Relaxed structures: NiCu7In4

In NiCu7In4, every Ni atom was replaced by Co, Pd or Au. Each began in the structure of NiCu7In4, and the atoms and the lattice relaxed within its symmetry.

NiCu7In4 (P-3m1), unstable to distortion according to a learned potential, relaxed in PBEsol (Quantum ESPRESSO):
{"group": "P-3m1", "cell": {"a": 4.28, "c": 10.752}, "sites": [["Cu", "1a", 0, 0, 0], ["Cu", "2c", 0, 0, 0.2528], ["Cu", "2d", "1/3", "2/3", 0.1664], ["Cu", "2d", "1/3", "2/3", 0.6639], ["In", "2d", "1/3", "2/3", 0.4085], ["In", "2d", "1/3", "2/3", 0.9038], ["Ni", "1b", 0, 0, 0.5]]}

NiCu7In4 (P-3m1), unstable to distortion according to a learned potential, relaxed in AM05 (VASP):
{"group": "P-3m1", "cell": {"a": 4.291, "c": 10.777}, "sites": [["Cu", "1a", 0, 0, 0], ["Cu", "2c", 0, 0, 0.2527], ["Cu", "2d", "1/3", "2/3", 0.167], ["Cu", "2d", "1/3", "2/3", 0.6646], ["In", "2d", "1/3", "2/3", 0.4091], ["In", "2d", "1/3", "2/3", 0.9044], ["Ni", "1b", 0, 0, 0.5]]}

CoCu7In4 (P-3m1), unstable to distortion according to a learned potential, relaxed in PBEsol (Quantum ESPRESSO):
{"group": "P-3m1", "cell": {"a": 4.27, "c": 10.781}, "sites": [["Co", "1b", 0, 0, 0.5], ["Cu", "1a", 0, 0, 0], ["Cu", "2c", 0, 0, 0.254], ["Cu", "2d", "1/3", "2/3", 0.1652], ["Cu", "2d", "1/3", "2/3", 0.6623], ["In", "2d", "1/3", "2/3", 0.4085], ["In", "2d", "1/3", "2/3", 0.9033]]}

CoCu7In4 (P-3m1), unstable to distortion according to a learned potential, relaxed in AM05 (VASP):
{"group": "P-3m1", "cell": {"a": 4.279, "c": 10.802}, "sites": [["Co", "1b", 0, 0, 0.5], ["Cu", "1a", 0, 0, 0], ["Cu", "2c", 0, 0, 0.254], ["Cu", "2d", "1/3", "2/3", 0.166], ["Cu", "2d", "1/3", "2/3", 0.6631], ["In", "2d", "1/3", "2/3", 0.4091], ["In", "2d", "1/3", "2/3", 0.9039]]}

PdCu7In4 (P-3m1), unstable to distortion according to a learned potential, relaxed in AM05 (VASP):
{"group": "P-3m1", "cell": {"a": 4.342, "c": 10.827}, "sites": [["Cu", "1a", 0, 0, 0], ["Cu", "2c", 0, 0, 0.2443], ["Cu", "2d", "1/3", "2/3", 0.1569], ["Cu", "2d", "1/3", "2/3", 0.661], ["In", "2d", "1/3", "2/3", 0.3983], ["In", "2d", "1/3", "2/3", 0.901], ["Pd", "1b", 0, 0, 0.5]]}

AuCu7In4 (P-3m1), unstable to distortion according to a learned potential, relaxed in PBEsol (Quantum ESPRESSO):
{"group": "P-3m1", "cell": {"a": 4.387, "c": 10.802}, "sites": [["Au", "1b", 0, 0, 0.5], ["Cu", "1a", 0, 0, 0], ["Cu", "2c", 0, 0, 0.2414], ["Cu", "2d", "1/3", "2/3", 0.153], ["Cu", "2d", "1/3", "2/3", 0.6637], ["In", "2d", "1/3", "2/3", 0.3914], ["In", "2d", "1/3", "2/3", 0.9025]]}

AuCu7In4 (P-3m1), unstable to distortion according to a learned potential, relaxed in AM05 (VASP):
{"group": "P-3m1", "cell": {"a": 4.391, "c": 10.838}, "sites": [["Au", "1b", 0, 0, 0.5], ["Cu", "1a", 0, 0, 0], ["Cu", "2c", 0, 0, 0.2416], ["Cu", "2d", "1/3", "2/3", 0.1547], ["Cu", "2d", "1/3", "2/3", 0.6656], ["In", "2d", "1/3", "2/3", 0.3927], ["In", "2d", "1/3", "2/3", 0.9039]]}
